YInGa2Al2N6 (Cm)

YInGa2Al2N6 was modelled from InGaAlN3 (Cm; itself made from GaN by substitution) by replacing 50% of the In by Y in an ordered pattern.

How was it computed?
We optimised the atoms and lattice with plane-wave PBEsol in Quantum ESPRESSO, keeping the symmetry. We then ran the hybrid HSEsol (VASP) on the result. For comparison we relaxed it with the machine-learned potential SevenNet-0.

Computing times, on virtual CPUs of a shared server
Method | k-points | One run
PBEsol (Quantum ESPRESSO) | 8×8×4 | 3 min on 8 CPUs
r2SCAN (GPAW) | 8×8×4 | not given
HSEsol (VASP) | 4×4×2 | not given
SevenNet-0 | n/a | under 1 s on 1 CPU
One run is the wall time to compute the 12-atom cell from scratch, at fixed geometry with those k-points, plus any analysis of its bands, orbitals and charges, which differs between methods.

Where are the atoms?
The crystal is monoclinic (Cm). Its primitive cell in extended XYZ format, in Å:
12
Lattice="0.8597 -3.1919 0 5.4769 3.1869 -0.0077 -2.0165 -0.5431 7.5489" pbc="T T T"
N 2.287 0.616 3.038
N 5.471 -0.238 2.407
N 3.873 -0.669 5.633
N 1.083 -1.42 5.056
N 1.33 -1.353 0.629
N 3.819 1.028 0.194
Al 2.649 -0.998 4.161
Al 0.838 0.226 1.659
Ga 4.035 1.087 2.073
Ga 3.401 0.916 6.76
Y -0.563 -0.152 4.58
In 1.156 -1.4 7.165

What does the calculation predict?
Property | PBEsol | HSEsol | SevenNet-0
Band gap (eV) | 1.57 | 2.72 | n/a
Formation energy (eV/atom) | −0.842 | n/a | −0.754
Volume per atom (Å³) | 12.72 | n/a | 13.16
Bulk modulus (GPa) | n/a | n/a | 148

In PBEsol the gap is indirect; the valence edge is mainly N p.

What is known of its stability?
At 0 K, SevenNet-0 finds no imaginary vibration in a supercell of 24 atoms. Its PBEsol energy of mixing from InGaAlN3 and YGaAlN3 in the Cm structure is +6 meV/atom.